Relaxed structures: MoOS

Films of MoOS with (110) faces were cut to different thicknesses. Each has the bulk's composition, and bare surfaces. The in-plane lattice was held at the bulk's, and all atoms relaxed.

The (110) surface of MoOS (F-43m), 5.9 Å film, spin-polarized, relaxed in PBE (VASP):
9
Lattice="5.5275 0 0 0 3.9085 0 0 0 16.9068" pbc="T T F"
S 4.405 0 6.173
O 1.947 0 6.617
Mo 2.677 1.954 6.728
Mo 5.019 0 8.453
S 0.871 1.954 8.453
O 3.69 1.954 8.453
Mo 2.677 1.954 10.178
O 1.947 0 10.29
S 4.405 0 10.734

The (110) surface of MoOS (F-43m), 7.8 Å film, spin-polarized, relaxed in PBE (VASP):
12
Lattice="5.5275 0 0 0 3.9085 0 0 0 18.8603" pbc="T T F"
S 3.424 0 5.56
Mo 2.729 1.954 6.897
O 1.175 0 6.993
O 4.766 1.954 7.155
Mo 4.901 0 7.484
S 2.35 1.954 9.169
S 5.114 0 9.691
Mo 2.137 1.954 11.376
O 2.002 0 11.706
O 3.939 1.954 11.868
Mo 5.493 0 11.963
S 0.661 1.954 13.3

The (110) surface of MoOS (F-43m), 9.8 Å film, spin-polarized, relaxed in PBE (VASP):
15
Lattice="5.5275 0 0 0 3.9085 0 0 0 20.8137" pbc="T T F"
S 4.086 0 6.013
O 1.574 0 6.877
Mo 2.634 1.954 6.882
Mo 5.343 0 8.053
O 3.853 1.954 8.401
S 1.059 1.954 8.697
O 2.278 0 10.407
S 4.724 0 10.407
Mo 2.883 1.954 10.407
S 1.059 1.954 12.117
O 3.853 1.954 12.413
Mo 5.343 0 12.76
O 1.574 0 13.937
Mo 2.634 1.954 13.932
S 4.086 0 14.801
